Relaxed structures: Mo6GaSb

One point defect at a time was put into Mo6GaSb: Mo-on-Ga antisite; Sb vacancy. The perfect cell has 32 atoms. Its lattice was held, and the atoms relaxed.

A neutral Mo-on-Ga antisite in Mo6GaSb (Pm-3), 32-atom cell, relaxed in PBE (Quantum ESPRESSO):
{"group": "Im-3", "cell": {"a": 10.078}, "sites": [["Ga", "6b", 0, 0, 0.5], ["Mo", "2a", 0, 0, 0], ["Mo", "24g", 0, 0.2475, 0.3774], ["Mo", "24g", 0, 0.2509, 0.1225], ["Sb", "8c", 0.25, 0.25, 0.25]]}

A neutral Sb vacancy in Mo6GaSb (Pm-3), 32-atom cell, relaxed in PBE (Quantum ESPRESSO):
{"group": "Im-3", "cell": {"a": 10.078}, "sites": [["Ga", "8c", 0.25, 0.25, 0.25], ["Mo", "24g", 0, 0.1244, 0.2396], ["Mo", "24g", 0, 0.3716, 0.2494], ["Sb", "6b", 0, 0, 0.5]]}
